Relaxed structures: La4Al3FeO12

Biaxial strain was applied to La4Al3FeO12 in the (001) plane. Positive strain is tensile. The atoms and the rest of the lattice relaxed, so that the only stress is the imposed one.

La4Al3FeO12 (Im-3m), spin-polarized, relaxed in r2SCAN (VASP):
{"group": "Im-3m", "cell": {"a": 7.576}, "sites": [["Al", "6b", 0, 0, 0.5], ["Fe", "2a", 0, 0, 0], ["La", "8c", 0.25, 0.25, 0.25], ["O", "12d", 0, 0.25, 0.5], ["O", "12e", 0, 0, 0.2524]]}

La4Al3FeO12 (Im-3m), -1.2% biaxial strain in the (001) plane, spin-polarized, relaxed in PBE (VASP):
{"group": "I4/mmm", "cell": {"a": 7.537, "c": 7.729}, "sites": [["Al", "2b", 0, 0, 0.5], ["Al", "4c", 0, 0.5, 0], ["Fe", "2a", 0, 0, 0], ["La", "8f", 0.25, 0.25, 0.25], ["O", "4d", 0, 0.5, 0.25], ["O", "4e", 0, 0, 0.2539], ["O", "8i", 0, 0.2513, 0], ["O", "8j", 0, 0.2509, 0.5]]}

La4Al3FeO12 (Im-3m), -1.2% biaxial strain in the (001) plane, spin-polarized, relaxed in r2SCAN (VASP):
{"group": "I4/mmm", "cell": {"a": 7.485, "c": 7.675}, "sites": [["Al", "2b", 0, 0, 0.5], ["Al", "4c", 0, 0.5, 0], ["Fe", "2a", 0, 0, 0], ["La", "8f", 0.25, 0.25, 0.25], ["O", "4d", 0, 0.5, 0.25], ["O", "4e", 0, 0, 0.2546], ["O", "8i", 0, 0.2516, 0], ["O", "8j", 0, 0.251, 0.5]]}

La4Al3FeO12 (Im-3m), +1.2% biaxial strain in the (001) plane, spin-polarized, relaxed in PBE (VASP) (doubtful):
{"group": "I4/mmm", "cell": {"a": 7.72, "c": 7.55}, "sites": [["Al", "2b", 0, 0, 0.5], ["Al", "4c", 0, 0.5, 0], ["Fe", "2a", 0, 0, 0], ["La", "8f", 0.25, 0.25, 0.25], ["O", "4d", 0, 0.5, 0.25], ["O", "4e", 0, 0, 0.2513], ["O", "8i", 0, 0.2525, 0], ["O", "8j", 0, 0.2495, 0.5]]}

La4Al3FeO12 (Im-3m), +2.4% biaxial strain in the (001) plane, other dimensions held, spin-polarized, relaxed in PBE (VASP):
{"group": "I4/mmm", "cell": {"a": 7.811, "c": 7.628}, "sites": [["Al", "2b", 0, 0, 0.5], ["Al", "4c", 0, 0.5, 0], ["Fe", "2a", 0, 0, 0], ["La", "8f", 0.25, 0.25, 0.25], ["O", "4d", 0, 0.5, 0.25], ["O", "4e", 0, 0, 0.2574], ["O", "8i", 0, 0.258, 0], ["O", "8j", 0, 0.2498, 0.5]]}

La4Al3FeO12 (Im-3m), +2.4% biaxial strain in the (001) plane, other dimensions held, spin-polarized, relaxed in r2SCAN (VASP):
{"group": "I4/mmm", "cell": {"a": 7.758, "c": 7.576}, "sites": [["Al", "2b", 0, 0, 0.5], ["Al", "4c", 0, 0.5, 0], ["Fe", "2a", 0, 0, 0], ["La", "8f", 0.25, 0.25, 0.25], ["O", "4d", 0, 0.5, 0.25], ["O", "4e", 0, 0, 0.2573], ["O", "8i", 0, 0.2577, 0], ["O", "8j", 0, 0.2498, 0.5]]}
